Relaxed structures: SnGe7Si2

The amount of Ga in SnGe7Si2 was varied, by putting it in place of one Si atom (next to 4 Ge) in cells of 30 and 20 atoms. In each cell the atoms and the lattice relaxed.

SnGe7Si2 (R3m), relaxed in PBEsol (our DFT code):
{"group": "R3m", "cell": {"a": 4.035, "c": 49.566}, "sites": [["Ge", "3a", 0, 0, 0.1498], ["Ge", "3a", 0, 0, 0.1995], ["Ge", "3a", 0, 0, 0.3513], ["Ge", "3a", 0, 0, 0.4011], ["Ge", "3a", 0, 0, 0.5961], ["Ge", "3a", 0, 0, 0.7506], ["Ge", "3a", 0, 0, 0.8002], ["Si", "3a", 0, 0, 0.0028], ["Si", "3a", 0, 0, 0.548], ["Sn", "3a", 0, 0, 0.9506]]}

SnGe7Si2 (R3m), relaxed in r2SCAN (our DFT code):
{"group": "R3m", "cell": {"a": 4.037, "c": 49.625}, "sites": [["Ge", "3a", 0, 0, 0.1499], ["Ge", "3a", 0, 0, 0.1995], ["Ge", "3a", 0, 0, 0.3514], ["Ge", "3a", 0, 0, 0.401], ["Ge", "3a", 0, 0, 0.5961], ["Ge", "3a", 0, 0, 0.7507], ["Ge", "3a", 0, 0, 0.8002], ["Si", "3a", 0, 0, 0.0027], ["Si", "3a", 0, 0, 0.5481], ["Sn", "3a", 0, 0, 0.9504]]}

SnGe7Si2 (R3m), relaxed in PBE (CP2K):
{"group": "R3m", "cell": {"a": 4.099, "c": 50.352}, "sites": [["Ge", "3a", 0, 0, 0.1998], ["Ge", "3a", 0, 0, 0.2494], ["Ge", "3a", 0, 0, 0.4039], ["Ge", "3a", 0, 0, 0.599], ["Ge", "3a", 0, 0, 0.6488], ["Ge", "3a", 0, 0, 0.8003], ["Ge", "3a", 0, 0, 0.8501], ["Si", "3a", 0, 0, 0.4518], ["Si", "3a", 0, 0, 0.9973], ["Sn", "3a", 0, 0, 0.0496]]}

Ga substituting for Si (next to 4 Ge) in SnGe7Si2 (R3m), 16.7% Ga, relaxed in PBEsol (our DFT code):
30
Lattice="-0.0003 6.9746 -0.0005 -6.0421 3.4875 -0.0002 0 -2.326 16.6193" pbc="T T T"
Si 0 0.008 0.155
Si -2.024 3.484 0.155
Si -4.018 6.971 0.154
Ge -4.033 2.323 0.921
Ge 0 2.331 0.908
Ge -2.009 5.81 0.92
Ge -4.031 2.323 3.388
Ge 0 2.328 3.37
Ge -2.011 5.81 3.388
Ge -2.008 1.166 4.196
Ge 0 4.643 4.204
Ge -4.034 4.653 4.195
Ge -2.003 1.168 6.654
Ge 0 4.636 6.66
Ge -4.039 4.655 6.654
Ge 0 -0.019 7.481
Ge -2.032 3.496 7.481
Ge -4.01 6.984 7.481
Ge 0 -0.029 9.944
Ge -2.039 3.5 9.945
Ge -4.003 6.987 9.944
Ga 0 2.324 10.644
Si -4.029 2.324 10.657
Si -2.014 5.811 10.657
Ge -4.029 2.324 13.057
Ge 0 2.322 13.069
Ge -2.013 5.812 13.057
Sn -2.009 1.167 14.183
Sn 0 4.639 14.183
Sn -4.033 4.654 14.182

Ga substituting for Si (next to 4 Ge) in SnGe7Si2 (R3m), 16.7% Ga, relaxed in r2SCAN (our DFT code):
30
Lattice="0 6.9839 -0.0003 -6.0493 3.4919 -0.0002 0 -2.3287 16.6305" pbc="T T T"
Si 0 0.008 0.156
Si -2.026 3.488 0.155
Si -4.024 6.98 0.155
Ge -4.037 2.326 0.923
Ge 0 2.333 0.913
Ge -2.012 5.818 0.923
Ge -4.035 2.326 3.392
Ge 0 2.331 3.376
Ge -2.014 5.818 3.391
Ge -2.011 1.167 4.199
Ge 0 4.65 4.206
Ge -4.038 4.659 4.199
Ge -2.007 1.169 6.658
Ge 0 4.644 6.663
Ge -4.042 4.661 6.658
Ge 0 -0.018 7.483
Ge -2.033 3.5 7.484
Ge -4.016 6.992 7.484
Ge 0 -0.028 9.946
Ge -2.041 3.505 9.946
Ge -4.008 6.997 9.946
Si -4.033 2.327 10.667
Ga 0 2.328 10.66
Si -2.016 5.819 10.667
Ge -4.034 2.328 13.068
Ge 0 2.326 13.087
Ge -2.015 5.819 13.068
Sn -2.012 1.168 14.187
Sn 0 4.648 14.187
Sn -4.037 4.659 14.186

Ga substituting for Si (next to 4 Ge) in SnGe7Si2 (R3m), 16.7% Ga, relaxed in PBE (CP2K):
30
Lattice="0 7.0912 -0.0003 -6.1426 3.5456 -0.0001 0 -2.3643 16.8818" pbc="T T T"
Si 0 0.007 0.154
Si -2.056 3.542 0.153
Si -4.086 7.088 0.153
Ge -4.099 2.361 0.932
Ge 0 2.368 0.919
Ge -2.044 5.907 0.931
Ge -4.097 2.362 3.441
Ge 0 2.366 3.421
Ge -2.045 5.907 3.441
Ge -2.041 1.185 4.263
Ge -4.102 4.731 4.263
Ge 0 4.719 4.27
Ge -2.036 1.187 6.762
Ge -4.107 4.733 6.761
Ge 0 4.713 6.766
Ge 0 -0.023 7.603
Ge -2.068 3.556 7.603
Ge -4.074 7.102 7.603
Ge 0 -0.039 10.107
Ge -2.083 3.566 10.107
Ge -4.06 7.111 10.107
Si -4.096 2.364 10.838
Ga 0 2.366 10.788
Si -2.047 5.91 10.838
Ge -4.096 2.363 13.273
Ge 0 2.361 13.266
Ge -2.046 5.909 13.273
Sn -2.036 1.19 14.4
Sn -4.107 4.735 14.4
Sn 0 4.71 14.401

Ga substituting for Si (next to 4 Ge) in SnGe7Si2 (R3m), 25% Ga, relaxed in PBEsol (our DFT code):
20
Lattice="2.0127 -3.486 0 2.0127 3.4861 0.0005 -2.0084 -1.1595 33.3833" pbc="T T T"
Si -0.001 0 0.112
Ge 2.012 -1.163 0.872
Ge 2.012 -1.163 3.338
Ge 2.011 1.161 4.153
Ge 2.011 1.161 6.613
Ge -0.002 -0.001 7.451
Ge 0.001 0.001 9.89
Ga 2.013 -1.162 10.693
Ge 2.017 -1.16 13.152
Sn 2.016 1.164 14.32
Si 0.004 -2.322 16.913
Ge 0.004 0.002 17.674
Ge 0.004 0.002 20.141
Ge 2.017 -1.16 20.955
Ge 2.016 -1.16 23.412
Ge 0.004 -2.322 24.228
Ge 0.003 -2.322 26.692
Si 0.003 0.002 27.451
Ge 0.004 0.002 29.834
Sn 2.016 -1.16 30.907

Ga substituting for Si (next to 4 Ge) in SnGe7Si2 (R3m), 25% Ga, relaxed in r2SCAN (our DFT code):
20
Lattice="2.015 -3.4901 0 2.0151 3.4902 0.0004 -2.0118 -1.1615 33.4168" pbc="T T T"
Si -0.001 -0.001 0.107
Ge 2.014 -1.164 0.871
Ge 2.014 -1.164 3.337
Ge 2.014 1.163 4.151
Ge 2.013 1.162 6.61
Ge -0.002 -0.001 7.449
Ge 0.001 0 9.886
Ga 2.016 -1.163 10.717
Ge 2.019 -1.161 13.177
Sn 2.019 1.165 14.335
Si 0.004 -2.325 16.935
Ge 0.004 0.002 17.701
Ge 0.003 0.002 20.167
Ge 2.018 -1.161 20.981
Ge 2.018 -1.162 23.439
Ge 0.003 -2.325 24.254
Ge 0.003 -2.325 26.719
Si 0.003 0.002 27.482
Ge 0.003 0.001 29.865
Sn 2.017 -1.162 30.929

Ga substituting for Si (next to 4 Ge) in SnGe7Si2 (R3m), 25% Ga, relaxed in PBE (CP2K):
20
Lattice="2.0472 -3.5459 0 2.0471 3.5458 0.0003 -2.0445 -1.1804 33.933" pbc="T T T"
Si -0.001 -0.001 0.095
Ge 2.046 -1.183 0.869
Ge 2.046 -1.183 3.378
Ge 2.046 1.181 4.21
Ge 2.046 1.181 6.713
Ge -0.002 -0.001 7.571
Ge -0.001 -0.001 10.053
Ga 2.045 -1.183 10.894
Ge 2.05 -1.18 13.397
Sn 2.05 1.183 14.566
Si 0.004 -2.362 17.2
Ge 0.003 0.002 17.971
Ge 0.004 0.002 20.477
Ge 2.051 -1.18 21.303
Ge 2.05 -1.18 23.802
Ge 0.003 -2.362 24.629
Ge 0.003 -2.362 27.134
Si 0.003 0.002 27.904
Ge 0.002 0.001 30.32
Sn 2.049 -1.181 31.397
